Relaxed structures: MgZnO2

Films of MgZnO2 with (010) faces were cut to different thicknesses. Each has the bulk's composition, and bare surfaces. Indices refer to the conventional cell of the ordered crystal (Cm). On the hexagonal axes of the simpler crystal in which Mg and Zn aren't told apart, (010) is of the type {11-20}. The in-plane lattice was held at the bulk's, and all atoms relaxed.

The (010) surface of MgZnO2 (Cm), 4.9 Å film, relaxed in PBEsol (Quantum ESPRESSO):
24
Lattice="10.3212 0.0002 0 -0.0535 5.6096 0 0 0 16.2703" pbc="T T F"
O 5.751 0.944 6.497
O 0.693 0.991 6.515
O 3.225 4.646 6.502
O 8.296 4.636 6.507
Mg 2.571 0.798 6.599
Mg 5.102 4.724 6.614
Zn 7.598 0.741 6.733
Zn 10.143 4.95 6.704
O 8.419 1.825 8.135
Mg 0.089 1.92 8.135
O 3.166 1.864 8.135
Zn 5.142 1.868 8.135
O 5.806 3.731 8.135
Mg 7.769 3.66 8.135
O 0.571 3.81 8.135
Zn 2.586 3.777 8.135
Zn 7.598 0.741 9.537
Zn 10.143 4.95 9.567
Mg 2.571 0.798 9.672
Mg 5.102 4.724 9.657
O 5.751 0.944 9.774
O 0.693 0.991 9.756
O 3.225 4.646 9.769
O 8.296 4.636 9.764

The (010) surface of MgZnO2 (Cm), 6.5 Å film, relaxed in PBEsol (Quantum ESPRESSO):
32
Lattice="10.3212 0.0002 0 -0.0535 5.6096 0 0 0 17.9055" pbc="T T F"
O 3.252 4.643 6.447
O 0.689 0.942 6.499
O 5.75 0.966 6.516
O 8.259 4.662 6.544
Mg 2.568 0.776 6.571
Mg 5.125 4.747 6.638
Zn 10.109 4.919 6.737
Zn 7.585 0.77 6.855
Zn 2.575 3.739 7.997
O 3.155 1.846 8.097
Mg 0.053 1.882 8.069
Zn 5.141 1.905 8.108
O 0.577 3.774 8.119
O 8.401 1.854 8.203
Mg 7.741 3.691 8.151
O 5.78 3.762 8.165
O 0.646 0.957 9.74
O 3.214 4.659 9.702
Mg 2.608 0.886 9.754
O 5.765 0.969 9.787
Mg 5.187 4.687 9.836
O 8.289 4.651 9.808
Zn 10.275 4.71 9.798
Zn 7.762 0.934 9.909
Zn 2.398 3.575 11.051
Zn 4.975 2.114 11.169
Mg -0.009 1.942 11.267
Mg 7.702 3.581 11.335
O 3.125 1.857 11.362
O 5.823 3.747 11.407
O 0.562 3.771 11.389
O 8.44 1.838 11.458

The (010) surface of MgZnO2 (Cm), 8.2 Å film, relaxed in PBEsol (Quantum ESPRESSO):
40
Lattice="10.3212 0.0002 0 -0.0535 5.6096 0 0 0 19.5406" pbc="T T F"
O 5.735 0.948 6.5
O 0.688 0.959 6.513
O 3.229 4.646 6.493
O 8.27 4.659 6.509
Mg 2.565 0.789 6.598
Mg 5.104 4.729 6.623
Zn 10.118 4.931 6.729
Zn 7.578 0.76 6.79
Mg 0.056 1.892 8.092
O 3.157 1.865 8.116
Zn 5.138 1.876 8.113
O 8.396 1.851 8.148
O 5.785 3.735 8.138
Mg 7.749 3.692 8.12
O 0.564 3.784 8.123
Zn 2.568 3.762 8.077
Mg 2.607 0.938 9.77
O 5.757 0.928 9.77
Zn 7.755 0.904 9.77
O 0.632 0.998 9.77
Mg 5.132 4.632 9.77
O 8.309 4.638 9.77
Zn -0.006 4.735 9.77
O 3.157 4.664 9.77
Mg 0.056 1.892 11.448
O 3.157 1.865 11.424
Zn 5.138 1.876 11.428
O 8.396 1.851 11.393
O 5.785 3.735 11.403
Mg 7.749 3.692 11.421
O 0.564 3.784 11.418
Zn 2.568 3.762 11.464
Zn 7.578 0.76 12.751
Zn 10.118 4.931 12.812
Mg 2.565 0.789 12.942
Mg 5.104 4.729 12.917
O 5.735 0.948 13.041
O 0.688 0.959 13.027
O 3.229 4.646 13.048
O 8.27 4.659 13.031
